Relaxed structures: PdCuTe4

Superlattices of PdCuTe4 and PdCuSe4 were built with (010) interfaces. Each has n planes of Te and then n of Se, and n was varied. Indices refer to the conventional cell of the ordered crystal (P2/m). On the hexagonal axes of the simpler crystal in which Cu and Pd aren't told apart, (010) is of the type {11-20}. Each stands free: its atoms and lattice relaxed, so the two kinds of layer share one in-plane lattice. The two pure crystals are given unstrained, in the same structure.

PdCuTe4 (P2/m), relaxed in PBEsol:
{"group": "P2/m", "cell": {"a": 5.062, "b": 3.997, "c": 6.915, "beta": 90.15}, "sites": [["Cu", "1a", 0, 0, 0], ["Pd", "1f", 0, 0.5, 0.5], ["Te", "2m", 0.28, 0, 0.6638], ["Te", "2n", 0.262, 0.5, 0.1648]]}

PdCuTe4 (P2/m), relaxed in HSEsol:
{"group": "P2/m", "cell": {"a": 5.083, "b": 3.983, "c": 7.002, "beta": 90.12}, "sites": [["Cu", "1a", 0, 0, 0], ["Pd", "1f", 0, 0.5, 0.5], ["Te", "2m", 0.2918, 0, 0.3581], ["Te", "2n", 0.2451, 0.5, 0.8388]]}

PdCuTe4 (P2/m), relaxed in HSE06:
{"group": "P2/m", "cell": {"a": 5.193, "b": 4.012, "c": 7.173, "beta": 90.07}, "sites": [["Cu", "1a", 0, 0, 0], ["Pd", "1f", 0, 0.5, 0.5], ["Te", "2m", 0.2968, 0, 0.6336], ["Te", "2n", 0.2326, 0.5, 0.1634]]}

PdCuTe2Se2 (P2/m), 1 + 1 superlattice, unstable to distortion according to a learned potential, relaxed in PBEsol:
{"group": "P2/m", "cell": {"a": 4.897, "b": 3.804, "c": 6.794, "beta": 92.89}, "sites": [["Cu", "1a", 0, 0, 0], ["Pd", "1f", 0, 0.5, 0.5], ["Se", "2m", 0.2438, 0, 0.6943], ["Te", "2n", 0.2979, 0.5, 0.1877]]}

PdCuTe2Se2 (P2/m), 1 + 1 superlattice, unstable to distortion according to a learned potential, relaxed in HSEsol:
{"group": "P2/m", "cell": {"a": 4.818, "b": 3.765, "c": 6.897, "beta": 92.31}, "sites": [["Cu", "1a", 0, 0, 0], ["Pd", "1f", 0, 0.5, 0.5], ["Se", "2m", 0.2491, 0, 0.6975], ["Te", "2n", 0.3031, 0.5, 0.1982]]}

PdCuTe2Se2 (P2/m), 1 + 1 superlattice, unstable to distortion according to a learned potential, relaxed in HSE06:
{"group": "P2/m", "cell": {"a": 4.85, "b": 3.8, "c": 7.029, "beta": 92.25}, "sites": [["Cu", "1a", 0, 0, 0], ["Pd", "1f", 0, 0.5, 0.5], ["Se", "2m", 0.2496, 0, 0.7006], ["Te", "2n", 0.3051, 0.5, 0.2034]]}

PdCuTe2Se2 (P2), 2 + 2 superlattice, unstable to distortion according to a learned potential, relaxed in PBEsol:
{"group": "P2", "cell": {"a": 4.904, "b": 7.642, "c": 6.742, "beta": 92.02}, "sites": [["Cu", "1a", 0, 0.0211, 0], ["Cu", "1a", 0, 0.4816, 0], ["Pd", "1b", 0, 0.2355, 0.5], ["Pd", "1b", 0, 0.7609, 0.5], ["Se", "2e", 0.2595, 0.2497, 0.1901], ["Se", "2e", 0.2672, 0.9976, 0.6953], ["Te", "2e", 0.2788, 0.7557, 0.1743], ["Te", "2e", 0.2808, 0.4973, 0.6795]]}

PdCuTe2Se2 (P2), 2 + 2 superlattice, unstable to distortion according to a learned potential, relaxed in HSE06:
{"group": "P2", "cell": {"a": 4.884, "b": 7.632, "c": 7.034, "beta": 92.35}, "sites": [["Cu", "1a", 0, 0.0318, 0], ["Cu", "1a", 0, 0.4644, 0], ["Pd", "1b", 0, 0.2366, 0.5], ["Pd", "1b", 0, 0.7615, 0.5], ["Se", "2e", 0.2661, 0.2485, 0.2102], ["Se", "2e", 0.2692, 0.9902, 0.7048], ["Te", "2e", 0.2682, 0.501, 0.6964], ["Te", "2e", 0.2974, 0.7631, 0.2009]]}

PdCuTe2Se2 (P2/m), 3 + 3 superlattice, unstable to distortion according to a learned potential, relaxed in r2SCAN:
{"group": "P2/m", "cell": {"a": 5.022, "b": 11.596, "c": 6.801, "beta": 93.18}, "sites": [["Cu", "1b", 0, 0.5, 0], ["Cu", "2i", 0, 0.1468, 0], ["Pd", "1c", 0, 0, 0.5], ["Pd", "2k", 0, 0.3197, 0.5], ["Se", "2m", 0.2677, 0, 0.199], ["Se", "4o", 0.2536, 0.1583, 0.6972], ["Te", "2n", 0.2669, 0.5, 0.6844], ["Te", "4o", 0.2794, 0.3237, 0.1817]]}

PdCuTe2Se2 (P2/m), 3 + 3 superlattice, unstable to distortion according to a learned potential, relaxed in PBEsol:
{"group": "P2/m", "cell": {"a": 4.887, "b": 11.47, "c": 6.764, "beta": 92.35}, "sites": [["Cu", "1b", 0, 0.5, 0], ["Cu", "2i", 0, 0.1454, 0], ["Pd", "1c", 0, 0, 0.5], ["Pd", "2k", 0, 0.3185, 0.5], ["Se", "2m", 0.2765, 0, 0.1988], ["Se", "4o", 0.2593, 0.1574, 0.696], ["Te", "2n", 0.2698, 0.5, 0.6789], ["Te", "4o", 0.2799, 0.323, 0.1768]]}

PdCuTe2Se2 (P2/m), 3 + 3 superlattice, unstable to distortion according to a learned potential, relaxed in HSE06:
{"group": "P2/m", "cell": {"a": 4.85, "b": 11.402, "c": 7.039, "beta": 92.02}, "sites": [["Cu", "1b", 0, 0.5, 0], ["Cu", "2i", 0, 0.1398, 0], ["Pd", "1c", 0, 0, 0.5], ["Pd", "2k", 0, 0.3178, 0.5], ["Se", "2m", 0.2876, 0, 0.218], ["Se", "4o", 0.2647, 0.1584, 0.7035], ["Te", "2n", 0.2674, 0.5, 0.692], ["Te", "4o", 0.2897, 0.3202, 0.1965]]}

PdCuTe2Se2 (P2), 4 + 4 superlattice, relaxed in r2SCAN:
{"group": "P2", "cell": {"a": 5.137, "b": 15.305, "c": 7.106, "beta": 90.64}, "sites": [["Cu", "1a", 0, 0.2489, 0], ["Cu", "1a", 0, 0.5122, 0], ["Cu", "1a", 0, 0.7496, 0], ["Cu", "1a", 0, 0.9875, 0], ["Pd", "1b", 0, 0.115, 0.5], ["Pd", "1b", 0, 0.3786, 0.5], ["Pd", "1b", 0, 0.6361, 0.5], ["Pd", "1b", 0, 0.8718, 0.5], ["Se", "2e", 0.1812, 0.8695, 0.8324], ["Se", "2e", 0.1958, 0.6323, 0.8289], ["Se", "2e", 0.3155, 0.9927, 0.3926], ["Se", "2e", 0.3214, 0.7549, 0.3913], ["Te", "2e", 0.233, 0.1168, 0.8434], ["Te", "2e", 0.2498, 0.3794, 0.8457], ["Te", "2e", 0.2867, 0.247, 0.3567], ["Te", "2e", 0.2958, 0.5075, 0.3587]]}

PdCuTe2Se2 (P2), 4 + 4 superlattice, relaxed in PBEsol:
{"group": "P2", "cell": {"a": 4.955, "b": 15.317, "c": 6.844, "beta": 90.39}, "sites": [["Cu", "1a", 0, 0.0139, 0], ["Cu", "1a", 0, 0.25, 0], ["Cu", "1a", 0, 0.4867, 0], ["Cu", "1a", 0, 0.7526, 0], ["Pd", "1b", 0, 0.1279, 0.5], ["Pd", "1b", 0, 0.362, 0.5], ["Pd", "1b", 0, 0.6208, 0.5], ["Pd", "1b", 0, 0.8864, 0.5], ["Se", "2e", 0.2099, 0.131, 0.1677], ["Se", "2e", 0.2238, 0.3663, 0.1716], ["Se", "2e", 0.3124, 0.0072, 0.623], ["Se", "2e", 0.3215, 0.2446, 0.6232], ["Te", "2e", 0.256, 0.8856, 0.1566], ["Te", "2e", 0.2629, 0.6203, 0.158], ["Te", "2e", 0.2783, 0.7535, 0.6576], ["Te", "2e", 0.2898, 0.4913, 0.6582]]}

PdCuTe2Se2 (P2), 4 + 4 superlattice, relaxed in HSE06:
{"group": "P2", "cell": {"a": 5.045, "b": 15.342, "c": 7.19, "beta": 90.22}, "sites": [["Cu", "1a", 0, 0.0115, 0], ["Cu", "1a", 0, 0.2518, 0], ["Cu", "1a", 0, 0.4887, 0], ["Cu", "1a", 0, 0.7507, 0], ["Pd", "1b", 0, 0.1279, 0.5], ["Pd", "1b", 0, 0.3633, 0.5], ["Pd", "1b", 0, 0.6212, 0.5], ["Pd", "1b", 0, 0.885, 0.5], ["Se", "2e", 0.1685, 0.1307, 0.1702], ["Se", "2e", 0.1892, 0.3686, 0.1776], ["Se", "2e", 0.3178, 0.0077, 0.6051], ["Se", "2e", 0.3231, 0.2443, 0.6071], ["Te", "2e", 0.227, 0.8824, 0.1616], ["Te", "2e", 0.2545, 0.6216, 0.1561], ["Te", "2e", 0.2918, 0.7521, 0.6372], ["Te", "2e", 0.2978, 0.4924, 0.6363]]}

PdCuSe4 (P2/m), relaxed in PBEsol:
{"group": "P2/m", "cell": {"a": 4.728, "b": 3.673, "c": 6.593, "beta": 91.53}, "sites": [["Cu", "1a", 0, 0, 0], ["Pd", "1f", 0, 0.5, 0.5], ["Se", "2m", 0.3044, 0, 0.3655], ["Se", "2n", 0.2408, 0.5, 0.8439]]}

PdCuSe4 (P2/m), relaxed in HSEsol:
{"group": "P2/m", "cell": {"a": 4.802, "b": 3.652, "c": 6.996, "beta": 90.47}, "sites": [["Cu", "1a", 0, 0, 0], ["Pd", "1f", 0, 0.5, 0.5], ["Se", "2m", 0.3204, 0, 0.613], ["Se", "2n", 0.1915, 0.5, 0.1705]]}

PdCuSe4 (P2/m), relaxed in HSE06:
{"group": "P2/m", "cell": {"a": 4.921, "b": 3.692, "c": 7.288, "beta": 92.47}, "sites": [["Cu", "1a", 0, 0, 0], ["Pd", "1f", 0, 0.5, 0.5], ["Se", "2m", 0.3249, 0, 0.6043], ["Se", "2n", 0.1621, 0.5, 0.1758]]}
